Relaxed structures: Ge5Si9C2

In Ge5Si9C2, one Si atom in 18 (site 4 of 9) was replaced by Al, In or Sn. All runs used one cell of 32 atoms, in which the atoms and the lattice relaxed.

Ge5Si9C2 (Pm), relaxed in SG4 (VASP):
{"group": "Pm", "cell": {"a": 6.393, "b": 3.693, "c": 12.248, "beta": 99.74}, "sites": [["C", "1a", 0.3922, 0, 0.6112], ["C", "1a", 0.6112, 0, 0.3869], ["Ge", "1a", 0.4344, 0, 0.7772], ["Ge", "1b", 0.2283, 0.5, 0.5673], ["Ge", "1b", 0.3899, 0.5, 0.1407], ["Ge", "1b", 0.6233, 0.5, 0.866], ["Ge", "1b", 0.8688, 0.5, 0.6151], ["Si", "1a", 0.1384, 0, 0.8735], ["Si", "1a", 0.1903, 0, 0.0705], ["Si", "1a", 0.6506, 0, 0.5476], ["Si", "1a", 0.869, 0, 0.1354], ["Si", "1a", 0.8857, 0, 0.3316], ["Si", "1b", 0.1142, 0.5, 0.3749], ["Si", "1b", 0.4695, 0.5, 0.335], ["Si", "1b", 0.6884, 0.5, 0.0588], ["Si", "1b", 0.9458, 0.5, 0.8085]]}

Ge5Si9C2 (Pm), relaxed in LDA (CP2K):
{"group": "Pm", "cell": {"a": 6.361, "b": 3.668, "c": 12.159, "beta": 99.69}, "sites": [["C", "1b", 0.3933, 0.5, 0.6129], ["C", "1b", 0.6136, 0.5, 0.3867], ["Ge", "1a", 0.2263, 0, 0.568], ["Ge", "1a", 0.3877, 0, 0.1392], ["Ge", "1a", 0.6236, 0, 0.8656], ["Ge", "1a", 0.8683, 0, 0.6155], ["Ge", "1b", 0.436, 0.5, 0.7792], ["Si", "1a", 0.1164, 0, 0.3766], ["Si", "1a", 0.4686, 0, 0.3336], ["Si", "1a", 0.6865, 0, 0.0587], ["Si", "1a", 0.9446, 0, 0.8084], ["Si", "1b", 0.1376, 0.5, 0.8724], ["Si", "1b", 0.1894, 0.5, 0.0697], ["Si", "1b", 0.6511, 0.5, 0.5479], ["Si", "1b", 0.8682, 0.5, 0.1343], ["Si", "1b", 0.8889, 0.5, 0.3312]]}

Al substituting for Si (site 4 of 9) in Ge5Si9C2 (Pm), 1 in 18, relaxed in r2SCAN (our DFT code):
32
Lattice="0 -7.3899 0 -6.4647 -3.6949 -0.0198 2.1178 3.6949 -12.2229" pbc="T T T"
Si -0.025 -3.684 -11.556
Si -0.025 -0.011 -11.556
Si -3.258 -5.542 -11.404
Si -3.207 -1.847 -11.448
Si 0.993 -1.847 -10.595
Ge -2.098 -3.696 -10.549
Ge -2.098 0.001 -10.549
Al 1.041 1.847 -10.505
Si -2.061 -3.69 -8.173
Si 0.705 -1.847 -8.192
Si -2.061 -0.004 -8.173
Si 0.654 1.847 -8.099
Si -4.413 -7.403 -7.616
Si -4.413 -3.682 -7.616
C -1.243 -5.542 -7.456
C -1.2 -1.847 -7.5
Si -1.322 -5.542 -5.511
Si -1.294 -1.847 -5.533
Ge -4.096 -7.379 -5.301
Ge -4.096 -3.705 -5.301
C -3.11 -5.542 -4.732
Ge -0.043 -3.699 -4.687
C -3.1 -1.847 -4.745
Ge -0.043 0.004 -4.687
Ge -3.193 -5.542 -2.727
Ge -3.183 -1.847 -2.711
Si 0.047 -3.693 -2.343
Si 0.047 -0.001 -2.343
Ge -2.14 -7.377 -1.652
Ge -2.14 -3.707 -1.652
Si -5.305 -9.237 -1.583
Si -5.291 -5.542 -1.591

Al substituting for Si (site 4 of 9) in Ge5Si9C2 (Pm), 1 in 18, relaxed in PBEsol (our DFT code):
32
Lattice="0 -7.3662 0 -6.4387 -3.6831 -0.012 2.1239 3.6831 -12.2069" pbc="T T T"
Si 0.002 -3.676 -11.546
Si 0.002 -0.007 -11.546
Si -3.229 -5.525 -11.372
Si -3.159 -1.842 -11.423
Si 0.999 -1.842 -10.563
Ge -2.059 -3.691 -10.501
Ge -2.059 0.008 -10.501
Al 1.063 1.842 -10.456
Si 0.679 -1.842 -8.172
Si -2.034 -3.678 -8.127
Si -2.034 -0.005 -8.127
Si 0.624 1.842 -8.063
Si -4.397 -7.38 -7.622
Si -4.397 -3.67 -7.622
C -1.209 -1.842 -7.488
C -1.258 -5.525 -7.442
Si -1.328 -5.525 -5.505
Si -1.296 -1.842 -5.531
Ge -4.065 -7.356 -5.301
Ge -4.065 -3.693 -5.301
C -3.092 -1.842 -4.752
C -3.105 -5.525 -4.734
Ge -0.034 -3.688 -4.694
Ge -0.034 0.005 -4.694
Ge -3.176 -5.525 -2.742
Ge -3.17 -1.842 -2.729
Si 0.063 -3.683 -2.349
Si 0.063 -0.001 -2.349
Ge -2.125 -7.356 -1.656
Ge -2.125 -3.694 -1.656
Si -5.269 -9.208 -1.561
Si -5.252 -5.525 -1.574

Al substituting for Si (site 4 of 9) in Ge5Si9C2 (Pm), 1 in 18, relaxed in SG4 (VASP):
32
Lattice="0 -7.3002 0 -6.4333 -3.6501 -0.0094 2.1269 3.6501 -12.1654" pbc="T T T"
Si 0.028 -3.668 -11.504
Si 0.028 0.018 -11.504
Si -3.119 -1.825 -11.374
Si -3.225 -5.475 -11.322
Ge -2.024 -3.669 -10.451
Si 1.002 -1.825 -10.517
Ge -2.024 0.019 -10.451
Al 1.118 1.825 -10.371
Si -2.032 -3.644 -8.087
Si 0.65 -1.825 -8.141
Si -2.032 -0.006 -8.087
Si 0.593 1.825 -8.005
Si -4.403 -7.313 -7.617
Si -4.403 -3.637 -7.617
C -1.223 -1.825 -7.461
C -1.28 -5.475 -7.41
Si -1.343 -5.475 -5.484
Si -1.309 -1.825 -5.518
Ge -4.052 -7.289 -5.296
Ge -4.052 -3.661 -5.296
C -3.107 -5.475 -4.718
Ge -0.023 -3.655 -4.696
C -3.093 -1.825 -4.745
Ge -0.023 0.005 -4.696
Ge -3.185 -5.475 -2.737
Ge -3.182 -1.825 -2.735
Si 0.06 -3.649 -2.354
Si 0.06 -0.001 -2.354
Ge -2.12 -7.294 -1.65
Ge -2.12 -3.657 -1.65
Si -5.245 -5.475 -1.559
Si -5.261 -9.125 -1.546

Al substituting for Si (site 4 of 9) in Ge5Si9C2 (Pm), 1 in 18, relaxed in LDA (CP2K):
32
Lattice="0 -7.2816 0 -6.3865 -3.6408 -0.016 2.0989 3.6408 -12.0872" pbc="T T T"
Si -0.013 -3.642 -11.437
Si -0.013 0.002 -11.437
Si -3.212 -5.461 -11.269
Si -3.147 -1.82 -11.316
Si 0.982 -1.82 -10.47
Ge -2.053 -3.648 -10.416
Ge -2.053 0.007 -10.416
Al 1.052 1.82 -10.359
Si -2.026 -3.637 -8.066
Si 0.678 -1.82 -8.096
Si -2.026 -0.004 -8.066
Si 0.628 1.82 -7.99
Si -4.36 -7.293 -7.534
Si -4.36 -3.629 -7.534
C -1.243 -5.461 -7.371
C -1.197 -1.82 -7.416
Si -1.285 -1.82 -5.474
Si -1.314 -5.461 -5.449
Ge -4.039 -7.27 -5.244
Ge -4.039 -3.652 -5.244
C -3.076 -5.461 -4.675
C -3.065 -1.82 -4.694
Ge -0.031 -3.645 -4.644
Ge -0.031 0.004 -4.644
Ge -3.15 -5.461 -2.702
Ge -3.145 -1.82 -2.692
Si 0.048 -3.639 -2.325
Si 0.048 -0.002 -2.325
Si -5.231 -9.102 -1.559
Ge -2.116 -7.272 -1.646
Si -5.213 -5.461 -1.569
Ge -2.116 -3.651 -1.646

In substituting for Si (site 4 of 9) in Ge5Si9C2 (Pm), 1 in 18, relaxed in r2SCAN (our DFT code):
32
Lattice="0 -7.4424 0 -6.46 -3.7212 -0.012 2.131 3.7212 -12.2827" pbc="T T T"
Si -0.063 -3.615 -11.662
Si -0.063 -0.106 -11.662
Si -3.093 -1.861 -11.571
Si -3.237 -5.582 -11.474
Ge -2.099 -3.736 -10.573
Si 1.02 -1.861 -10.629
Ge -2.099 0.015 -10.573
In 1.051 1.861 -10.537
Si -2.049 -3.711 -8.178
Si 0.713 -1.861 -8.215
Si -2.049 -0.011 -8.178
Si 0.669 1.861 -8.039
Si -4.402 -7.446 -7.614
Si -4.402 -3.718 -7.614
C -1.24 -5.582 -7.474
C -1.191 -1.861 -7.53
Si -1.284 -1.861 -5.551
Si -1.319 -5.582 -5.526
Ge -4.082 -7.424 -5.298
Ge -4.082 -3.739 -5.298
C -3.102 -5.582 -4.757
C -3.092 -1.861 -4.766
Ge -0.043 -3.726 -4.712
Ge -0.043 0.004 -4.712
Ge -3.17 -5.582 -2.769
Ge -3.181 -1.861 -2.728
Si 0.056 -3.721 -2.36
Si 0.056 0 -2.36
Ge -2.142 -7.427 -1.692
Ge -2.142 -3.736 -1.692
Si -5.303 -9.303 -1.599
Si -5.268 -5.582 -1.639

In substituting for Si (site 4 of 9) in Ge5Si9C2 (Pm), 1 in 18, relaxed in PBEsol (our DFT code):
32
Lattice="0 -7.4275 0 -6.4169 -3.7138 -0.0042 2.1315 3.7138 -12.2712" pbc="T T T"
Si -0.057 -3.581 -11.666
Si -0.057 -0.133 -11.666
Si -3.028 -1.857 -11.569
Si -3.209 -5.571 -11.456
Si 1.023 -1.857 -10.579
Ge -2.072 -3.743 -10.514
Ge -2.072 0.029 -10.514
In 1.038 1.857 -10.514
Si 0.689 -1.857 -8.177
Si -2.007 -3.706 -8.118
Si -2.007 -0.008 -8.118
Si 0.65 1.857 -8.013
Si -4.37 -7.43 -7.607
Si -4.37 -3.712 -7.607
C -1.241 -5.571 -7.467
C -1.193 -1.857 -7.515
Si -1.315 -5.571 -5.529
Si -1.285 -1.857 -5.548
Ge -4.028 -7.412 -5.284
Ge -4.028 -3.73 -5.284
C -3.078 -5.571 -4.767
C -3.073 -1.857 -4.768
Ge -0.034 -3.719 -4.735
Ge -0.034 0.005 -4.735
Ge -3.135 -5.571 -2.792
Ge -3.158 -1.857 -2.746
Si 0.075 -3.716 -2.378
Si 0.075 0.002 -2.378
Ge -2.12 -7.414 -1.701
Ge -2.12 -3.727 -1.701
Si -5.258 -9.284 -1.587
Si -5.215 -5.571 -1.64

In substituting for Si (site 4 of 9) in Ge5Si9C2 (Pm), 1 in 18, relaxed in SG4 (VASP):
32
Lattice="0 -7.3954 0 -6.3831 -3.6977 0.0038 2.1356 3.6977 -12.2397" pbc="T T T"
Si -0.044 -3.558 -11.641
Si -0.044 -0.14 -11.641
Si -2.967 -1.849 -11.526
Si -3.176 -5.547 -11.409
Ge -2.036 -3.733 -10.46
Si 1.032 -1.849 -10.538
Ge -2.036 0.035 -10.46
In 1.058 1.849 -10.485
Si -1.984 -3.689 -8.075
Si 0.667 -1.849 -8.15
Si -1.984 -0.008 -8.075
Si 0.632 1.849 -7.985
Si -4.35 -7.398 -7.604
Si -4.35 -3.695 -7.604
C -1.2 -1.849 -7.486
C -1.247 -5.547 -7.442
Si -1.305 -5.547 -5.513
Si -1.278 -1.849 -5.531
Ge -3.998 -7.379 -5.285
Ge -3.998 -3.714 -5.285
C -3.063 -5.547 -4.758
C -3.06 -1.849 -4.757
Ge -0.025 -3.703 -4.724
Ge -0.025 0.005 -4.724
Ge -3.107 -5.547 -2.794
Ge -3.141 -1.849 -2.746
Si 0.089 -3.698 -2.369
Si 0.089 0 -2.369
Ge -2.103 -7.385 -1.7
Ge -2.103 -3.708 -1.7
Si -5.219 -9.244 -1.562
Si -5.165 -5.547 -1.621

In substituting for Si (site 4 of 9) in Ge5Si9C2 (Pm), 1 in 18, relaxed in LDA (CP2K):
32
Lattice="0 -7.3306 0 -6.381 -3.6653 -0.0079 2.1125 3.6653 -12.137" pbc="T T T"
Si -0.057 -3.556 -11.537
Si -0.057 -0.109 -11.537
Si -3.025 -1.833 -11.435
Si -3.194 -5.498 -11.334
Si 1.013 -1.833 -10.483
Ge -2.057 -3.69 -10.426
Ge -2.057 0.025 -10.426
In 1.053 1.833 -10.394
Si -2.01 -3.658 -8.058
Si 0.684 -1.833 -8.101
Si -2.01 -0.008 -8.058
Si 0.645 1.833 -7.922
Si -4.349 -7.333 -7.524
Si -4.349 -3.663 -7.524
C -1.234 -5.498 -7.383
C -1.186 -1.833 -7.436
Si -1.312 -5.498 -5.46
Si -1.281 -1.833 -5.484
Ge -4.022 -7.313 -5.233
Ge -4.022 -3.683 -5.233
C -3.065 -5.498 -4.697
Ge -0.036 -3.67 -4.675
C -3.059 -1.833 -4.705
Ge -0.036 0.004 -4.675
Ge -3.123 -5.498 -2.742
Ge -3.139 -1.833 -2.702
Si 0.062 -3.666 -2.346
Si 0.062 0 -2.346
Ge -2.111 -7.317 -1.687
Ge -2.111 -3.679 -1.687
Si -5.229 -9.163 -1.578
Si -5.19 -5.498 -1.621

Sn substituting for Si (site 4 of 9) in Ge5Si9C2 (Pm), 1 in 18, relaxed in r2SCAN (our DFT code):
32
Lattice="0 -7.4994 0 -6.4712 -3.7497 -0.0148 2.1293 3.7497 -12.2129" pbc="T T T"
Si -0.069 -3.652 -11.565
Si -0.069 -0.098 -11.565
Si -3.111 -1.875 -11.463
Si -3.261 -5.625 -11.4
Si 0.996 -1.875 -10.588
Ge -2.122 -3.764 -10.525
Ge -2.122 0.014 -10.525
Sn 1.03 1.875 -10.549
Si 0.714 -1.875 -8.178
Si -2.044 -3.738 -8.143
Si -2.044 -0.012 -8.143
Si 0.698 1.875 -8.008
Si -4.402 -7.492 -7.582
Si -4.402 -3.758 -7.582
C -1.218 -5.625 -7.452
C -1.189 -1.875 -7.493
Si -1.311 -5.625 -5.5
Si -1.288 -1.875 -5.52
Ge -4.09 -7.485 -5.263
Ge -4.09 -3.764 -5.263
C -3.103 -5.625 -4.734
Ge -0.049 -3.751 -4.686
C -3.097 -1.875 -4.739
Ge -0.049 0.001 -4.686
Ge -3.176 -5.625 -2.734
Ge -3.185 -1.875 -2.705
Si 0.051 -3.749 -2.337
Si 0.051 -0.001 -2.337
Ge -2.152 -7.489 -1.681
Ge -2.152 -3.761 -1.681
Si -5.32 -9.374 -1.592
Si -5.293 -5.625 -1.622

Sn substituting for Si (site 4 of 9) in Ge5Si9C2 (Pm), 1 in 18, relaxed in PBEsol (our DFT code):
32
Lattice="0 -7.4612 0 -6.4622 -3.7306 -0.0119 2.1317 3.7306 -12.1882" pbc="T T T"
Si -0.061 -3.636 -11.545
Si -0.061 -0.094 -11.545
Si -3.258 -5.596 -11.37
Si -3.083 -1.865 -11.431
Ge -2.104 -3.754 -10.483
Si 0.996 -1.865 -10.55
Ge -2.104 0.023 -10.483
Sn 1.05 1.865 -10.506
Si 0.687 -1.865 -8.153
Si -2.033 -3.722 -8.106
Si -2.033 -0.008 -8.106
Si 0.672 1.865 -7.972
Si -4.403 -7.452 -7.577
Si -4.403 -3.74 -7.577
C -1.202 -1.865 -7.476
C -1.236 -5.596 -7.435
Si -1.318 -5.596 -5.491
Si -1.296 -1.865 -5.514
Ge -4.068 -7.447 -5.254
Ge -4.068 -3.745 -5.254
C -3.1 -5.596 -4.735
Ge -0.038 -3.732 -4.689
C -3.095 -1.865 -4.743
Ge -0.038 0.002 -4.689
Ge -3.169 -5.596 -2.744
Ge -3.184 -1.865 -2.719
Si 0.059 -3.728 -2.337
Si 0.059 -0.003 -2.337
Ge -2.144 -7.454 -1.681
Ge -2.144 -3.738 -1.681
Si -5.304 -9.327 -1.582
Si -5.271 -5.596 -1.61

Sn substituting for Si (site 4 of 9) in Ge5Si9C2 (Pm), 1 in 18, relaxed in SG4 (VASP):
32
Lattice="0 -7.403 0 -6.4581 -3.7015 -0.0102 2.1335 3.7015 -12.1416" pbc="T T T"
Si -0.058 -3.61 -11.506
Si -0.058 -0.091 -11.506
Si -3.059 -1.851 -11.383
Si -3.258 -5.552 -11.32
Si 1 -1.851 -10.492
Ge -2.086 -3.732 -10.425
Ge -2.086 0.031 -10.425
Sn 1.074 1.851 -10.443
Si -2.028 -3.695 -8.057
Si 0.66 -1.851 -8.112
Si -2.028 -0.006 -8.057
Si 0.648 1.851 -7.92
Si -4.406 -7.392 -7.564
Si -4.406 -3.712 -7.564
C -1.253 -5.552 -7.403
C -1.216 -1.851 -7.444
Si -1.33 -5.552 -5.468
Si -1.307 -1.851 -5.494
Ge -4.057 -7.39 -5.243
Ge -4.057 -3.715 -5.243
C -3.102 -5.552 -4.721
Ge -0.032 -3.703 -4.687
C -3.097 -1.851 -4.732
Ge -0.032 0.002 -4.687
Ge -3.168 -5.552 -2.743
Ge -3.188 -1.851 -2.721
Si 0.067 -3.698 -2.338
Si 0.067 -0.003 -2.338
Ge -2.13 -7.399 -1.677
Ge -2.13 -3.706 -1.677
Si -5.292 -9.254 -1.568
Si -5.254 -5.552 -1.598

Sn substituting for Si (site 4 of 9) in Ge5Si9C2 (Pm), 1 in 18, relaxed in LDA (CP2K):
32
Lattice="0 -7.386 0 -6.3962 -3.693 -0.0126 2.1083 3.693 -12.0611" pbc="T T T"
Si -0.064 -3.604 -11.426
Si -0.064 -0.089 -11.426
Si -3.222 -5.54 -11.25
Si -3.068 -1.847 -11.306
Ge -2.087 -3.711 -10.383
Si 0.984 -1.847 -10.448
Ge -2.087 0.018 -10.383
Sn 1.026 1.847 -10.416
Si 0.688 -1.847 -8.069
Si -2.008 -3.685 -8.031
Si -2.008 -0.008 -8.031
Si 0.678 1.847 -7.907
Si -4.351 -7.377 -7.494
Si -4.351 -3.702 -7.494
C -1.211 -5.54 -7.359
C -1.184 -1.847 -7.397
Si -1.281 -1.847 -5.451
Si -1.299 -5.54 -5.431
Ge -4.037 -7.373 -5.203
Ge -4.037 -3.706 -5.203
C -3.068 -5.54 -4.672
C -3.063 -1.847 -4.678
Ge -0.039 -3.694 -4.637
Ge -0.039 0.001 -4.637
Ge -3.136 -5.54 -2.7
Ge -3.147 -1.847 -2.675
Si 0.052 -3.691 -2.312
Si 0.052 -0.002 -2.312
Ge -2.128 -7.377 -1.668
Ge -2.128 -3.702 -1.668
Si -5.252 -9.233 -1.568
Si -5.223 -5.54 -1.594
